Relaxed structures: Y5Zn2Bi

In Y5Zn2Bi, one Zn atom in 8 was replaced by Li, Pd or In. All runs used one cell of 32 atoms, in which the atoms and the lattice relaxed.

Li substituting for Zn in Y5Zn2Bi (I4/mcm), 1 in 8, relaxed in r2SCAN:
{"group": "Amm2", "cell": {"a": 12.947, "b": 11.525, "c": 11.561}, "sites": [["Bi", "8f", 0.2499, 0.249, 0.7494], ["Li", "2b", 0.5, 0, 0.6321], ["Y", "4c", 0.1412, 0, 0.3464], ["Y", "4c", 0.1436, 0, 0.6537], ["Y", "4c", 0.3562, 0, 0.8534], ["Y", "4c", 0.3585, 0, 0.1544], ["Y", "4d", 0, 0.2493, 0.7505], ["Y", "4e", 0.5, 0.2491, 0.2499], ["Y", "8f", 0.1409, 0.1536, 0.0011], ["Y", "8f", 0.3549, 0.1563, 0.4954], ["Zn", "2a", 0, 0, 0.1399], ["Zn", "2a", 0, 0, 0.8609], ["Zn", "2b", 0.5, 0, 0.3641], ["Zn", "4d", 0, 0.1379, 0.5006], ["Zn", "4e", 0.5, 0.141, 0.0008]]}

Li substituting for Zn in Y5Zn2Bi (I4/mcm), 1 in 8, relaxed in PBEsol:
{"group": "Amm2", "cell": {"a": 12.707, "b": 11.394, "c": 11.452}, "sites": [["Bi", "8f", 0.2499, 0.2488, 0.7492], ["Li", "2b", 0.5, 0, 0.6343], ["Y", "4c", 0.1419, 0, 0.347], ["Y", "4c", 0.1438, 0, 0.653], ["Y", "4c", 0.355, 0, 0.8541], ["Y", "4c", 0.3575, 0, 0.1539], ["Y", "4d", 0, 0.2495, 0.7505], ["Y", "4e", 0.5, 0.2493, 0.2497], ["Y", "8f", 0.1413, 0.1533, 0.001], ["Y", "8f", 0.3544, 0.1559, 0.4952], ["Zn", "2a", 0, 0, 0.1409], ["Zn", "2a", 0, 0, 0.8599], ["Zn", "2b", 0.5, 0, 0.3637], ["Zn", "4d", 0, 0.1386, 0.5005], ["Zn", "4e", 0.5, 0.141, 0.0009]]}

Pd substituting for Zn in Y5Zn2Bi (I4/mcm), 1 in 8, relaxed in r2SCAN:
{"group": "Amm2", "cell": {"a": 13.007, "b": 11.506, "c": 11.455}, "sites": [["Bi", "8f", 0.2496, 0.2487, 0.2509], ["Pd", "2b", 0.5, 0, 0.629], ["Y", "4c", 0.1409, 0, 0.6559], ["Y", "4c", 0.1418, 0, 0.3462], ["Y", "4c", 0.3594, 0, 0.1533], ["Y", "4c", 0.3609, 0, 0.8412], ["Y", "4d", 0, 0.2493, 0.2492], ["Y", "4e", 0.5, 0.2491, 0.7504], ["Y", "8f", 0.143, 0.1544, 0.9997], ["Y", "8f", 0.3592, 0.1513, 0.5027], ["Zn", "2a", 0, 0, 0.136], ["Zn", "2a", 0, 0, 0.8641], ["Zn", "2b", 0.5, 0, 0.3627], ["Zn", "4d", 0, 0.1381, 0.5005], ["Zn", "4e", 0.5, 0.1388, 0.0007]]}

Pd substituting for Zn in Y5Zn2Bi (I4/mcm), 1 in 8, relaxed in PBEsol:
{"group": "Amm2", "cell": {"a": 12.782, "b": 11.392, "c": 11.326}, "sites": [["Bi", "8f", 0.2496, 0.2485, 0.2512], ["Pd", "2b", 0.5, 0, 0.627], ["Y", "4c", 0.1409, 0, 0.6558], ["Y", "4c", 0.1423, 0, 0.3469], ["Y", "4c", 0.3583, 0, 0.1527], ["Y", "4c", 0.3604, 0, 0.8401], ["Y", "4d", 0, 0.2491, 0.2494], ["Y", "4e", 0.5, 0.2499, 0.2506], ["Y", "8f", 0.1435, 0.1536, 0.9997], ["Y", "8f", 0.3577, 0.1516, 0.5033], ["Zn", "2a", 0, 0, 0.1368], ["Zn", "2a", 0, 0, 0.8638], ["Zn", "2b", 0.5, 0, 0.3635], ["Zn", "4d", 0, 0.1391, 0.5007], ["Zn", "4e", 0.5, 0.1391, 0.0001]]}

In substituting for Zn in Y5Zn2Bi (I4/mcm), 1 in 8, relaxed in r2SCAN:
{"group": "Amm2", "cell": {"a": 12.985, "b": 11.494, "c": 11.632}, "sites": [["Bi", "8f", 0.2494, 0.2483, 0.749], ["In", "2b", 0.5, 0, 0.6387], ["Y", "4c", 0.1415, 0, 0.3464], ["Y", "4c", 0.1418, 0, 0.6513], ["Y", "4c", 0.354, 0, 0.8529], ["Y", "4c", 0.3568, 0, 0.1544], ["Y", "4d", 0, 0.2486, 0.7526], ["Y", "4e", 0.5, 0.2475, 0.249], ["Y", "8f", 0.1386, 0.1532, 0.0025], ["Y", "8f", 0.355, 0.1604, 0.4945], ["Zn", "2a", 0, 0, 0.1437], ["Zn", "2a", 0, 0, 0.8587], ["Zn", "2b", 0.5, 0, 0.3602], ["Zn", "4d", 0, 0.1382, 0.5001], ["Zn", "4e", 0.5, 0.1368, 0.0004]]}

In substituting for Zn in Y5Zn2Bi (I4/mcm), 1 in 8, relaxed in PBEsol:
{"group": "Amm2", "cell": {"a": 12.728, "b": 11.392, "c": 11.512}, "sites": [["Bi", "8f", 0.2494, 0.2484, 0.7488], ["In", "2b", 0.5, 0, 0.6392], ["Y", "4c", 0.1416, 0, 0.3468], ["Y", "4c", 0.1424, 0, 0.651], ["Y", "4c", 0.3531, 0, 0.8531], ["Y", "4c", 0.3564, 0, 0.1545], ["Y", "4d", 0, 0.2487, 0.7525], ["Y", "4e", 0.5, 0.2475, 0.2491], ["Y", "8f", 0.1391, 0.1526, 0.0024], ["Y", "8f", 0.3541, 0.1601, 0.4947], ["Zn", "2a", 0, 0, 0.1442], ["Zn", "2a", 0, 0, 0.8577], ["Zn", "2b", 0.5, 0, 0.3608], ["Zn", "4d", 0, 0.1391, 0.5001], ["Zn", "4e", 0.5, 0.1372, 0.0003]]}
